Crystal record: LiLa2AgO2Te2 (P-4m2)

This crystal was modelled from LiLa2CuO2S2 (P-4m2) by replacing Cu by Ag, then replacing S by Te.

Structure relaxed by HSE06 in the program VASP. Also run on that structure: r2SCAN+D4 (VASP). Relaxed separately: r2SCAN (VASP) and the machine-learned potential MACE-MPA-0.

Computing times, on virtual CPUs of a shared Intel Xeon server
Method | k-points | One run
HSE06 (VASP) | 4×4×2 | 6.4 min on 16 CPUs
r2SCAN (VASP) | 6×6×3 | 6.2 min on 1 CPU
r2SCAN+D4 (VASP) | 6×6×3 | 5.7 min on 1 CPU
DSH (VASP) | 4×4×2 | 6.3 min on 8 CPUs
MACE-MPA-0 | n/a | under 1 s on 1 CPU
One run is the wall time to compute the 8-atom cell from scratch, at fixed geometry with those k-points, plus any analysis of its bands, orbitals and charges, which differs between methods. One run of DSH (VASP) leaves out the run for its permittivity. Semilocal runs correct the energies, forces and stresses of HSE06 (VASP) for a coarse k-mesh, and a single run's time leaves them out.

Spin-orbit coupling is left out of the properties listed below, though the crystal holds Te. The HSE06 k-mesh is coarse, which can put its gap about 0.05 eV off.

The crystal is tetragonal (P-4m2). Its primitive cell in POSCAR format:
LiLa2AgO2Te2
1.0
4.225 0 0
0 4.225 0
0 0 9.8106
Li O Te Ag La
1 2 2 1 2
Direct
0 0 0
0.5 0.5 0.5
0 0 0.5
0 0.5 0.8098
0.5 0 0.1902
0.5 0.5 0
0 0.5 0.3832
0.5 0 0.6168

La has 4 O at 2.40 Å.

Property | HSE06 | r2SCAN | MACE-MPA-0 | r2SCAN+D4
Band gap (eV) | 2.59 | 2.18 | n/a | 2.16
Formation energy (eV/atom) | −2.285 | −2.353 | −2.183 | n/a
Volume per atom (Å³) | 21.89 | 21.99 | 22.02 | n/a
Bulk modulus (GPa) | n/a | n/a | 58 | n/a
Harmonic-mean electron mass (m_e) | n/a | 0.863 | n/a | 0.854
Harmonic-mean hole mass (m_e) | n/a | 0.47 | n/a | 0.46

In HSE06 the gap is indirect; the valence edge is mainly Te p.

At 0 K, MACE-MPA-0 finds no imaginary vibration in a supercell of 32 atoms.